Relaxed structures: YSc2InN4

One point defect at a time was put into YSc2InN4: Sc vacancy (site 1 of 2); Sc-on-Y antisite. The perfect cell has 32 atoms. Its lattice was held, and the atoms relaxed.

A neutral Sc vacancy (site 1 of 2) in YSc2InN4 (I-4m2), 32-atom cell, spin-polarized, relaxed in PBEsol (VASP):
{"group": "I-42m", "cell": {"a": 6.545, "c": 18.482}, "sites": [["In", "4c", 0, 0.5, 0], ["In", "4e", 0, 0, 0.2476], ["N", "4e", 0, 0, 0.123], ["N", "4e", 0, 0, 0.369], ["N", "8h", 0, 0.5, 0.1303], ["N", "8i", 0.2327, 0.2327, 0.0066], ["N", "8i", 0.2493, 0.2493, 0.2468], ["Sc", "2a", 0, 0, 0], ["Sc", "4d", 0, 0.5, 0.25], ["Sc", "8i", 0.2484, 0.2484, 0.6246], ["Y", "8i", 0.2437, 0.2437, 0.3798]]}

A neutral Sc-on-Y antisite in YSc2InN4 (I-4m2), 32-atom cell, relaxed in PBEsol (VASP):
{"group": "I-42m", "cell": {"a": 6.545, "c": 18.482}, "sites": [["In", "8i", 0.2495, 0.2495, 0.8761], ["N", "4e", 0, 0, 0.1252], ["N", "4e", 0, 0, 0.3713], ["N", "8h", 0, 0.5, 0.1205], ["N", "8i", 0.244, 0.244, 0.0048], ["N", "8i", 0.249, 0.249, 0.2434], ["Sc", "2a", 0, 0, 0], ["Sc", "4c", 0, 0.5, 0], ["Sc", "4e", 0, 0, 0.2513], ["Sc", "8i", 0.2458, 0.2458, 0.1239], ["Y", "2b", 0, 0, 0.5], ["Y", "4d", 0, 0.5, 0.25]]}
